Tetragonal Co3Mn2Al2Ni from first principles

This crystal was built from Co3Pt2Pd2Ni (P-4m2; itself made from CoPt by substitution) by replacing Pt by Mn, then replacing Pd by Al.

How was it computed?
VASP relaxed the cell in PBEsol, with PBE PAW potentials (Al, Mn_pv, Co, Ni), a 500 eV cutoff, Gaussian smearing of 0.1 eV. A copy was also relaxed with the machine-learned potential PET-OMat-S.

Computing times, on virtual CPUs of a shared Intel Xeon server
Method | k-points | One run
PBEsol (VASP) | 10×10×5 | not given
r2SCAN (GPAW) | 10×10×5 | 6.6 min on 8 CPUs
PET-OMat-S | n/a | under 1 s on 1 CPU
PBEsol+DMFT (w2dynamics) | 12×12×8 | not given
One run is the wall time to compute the 8-atom cell from scratch, at fixed geometry with those k-points, plus any analysis of its bands, orbitals and charges, which differs between methods. DMFT's k-points and times are for primitive cells, which can have fewer atoms, and one run covers its bands and all the iterations of its loop.

The cell's proportions changed by 43% as it relaxed. The formation energy's elemental references include antiferromagnetic fcc Mn. The anisotropy is the energy with the spins across an axis, as a mean over such directions, less that with them along it. Here that axis is the crystal's main axis of symmetry. It is the spin-orbit part alone, with no dipolar or shape energy, for a perfectly ordered crystal at 0 K, from the magnetic force theorem on a finer k-mesh than the one listed (in the first method, 16×16×12). In tests on 17 metals, PBEsol gave the measured sign for 16, but came within a factor of two for only 10. Bulk Co3Mn2Al2Ni was computed with parallel spins. At its relaxed geometry under PBEsol, one antiparallel start ends about 45 meV per magnetic atom higher, and no other order was tried.

Where are the atoms?
data_Co3Mn2Al2Ni
_symmetry_space_group_name_H-M 'P-4m2'
_symmetry_Int_Tables_number 115
_cell_length_a 3.998
_cell_length_b 3.998
_cell_length_c 5.656
_cell_angle_alpha 90
_cell_angle_beta 90
_cell_angle_gamma 90
loop_
_atom_site_label
_atom_site_fract_x
_atom_site_fract_y
_atom_site_fract_z
Co1 0 0 0.5
Co2 0.5 0.5 0
Co3 0.5 0.5 0.5
Ni1 0 0 0
Al1 0 0.5 0.2511
Mn1 0.5 0 0.2547

What does the calculation predict?
Formation energy (eV/atom): PBEsol gives −0.369, PET-OMat-S gives −0.392
Spin moment per atom (μB): PBEsol gives 1.12
Volume per atom (Å³): PBEsol gives 11.30, PET-OMat-S gives 11.68
Magnetocrystalline anisotropy (positive for an easy axis), in meV/atom: PBEsol gives 0.005

It has no band gap in PBEsol, and the states at the Fermi level are mainly Co d and Mn d. Dynamical mean-field theory (PBEsol+DMFT in w2dynamics; U = 7.3 eV and J = 0.88 eV on Co d; U = 6 eV and J = 0.76 eV on Mn d; U = 8.5 eV and J = 0.93 eV on Ni d) describes the paramagnet at 600 K. Such results depend on U and J. The paramagnet is a bad metal, in which d electrons of Mn scatter too strongly to form quasiparticles, so it has no mass enhancement. It has unscreened d moments of up to 3.3 μB.

What is known of its stability?
At 0 K, PET-OMat-S finds no imaginary vibration in a supercell of 64 atoms.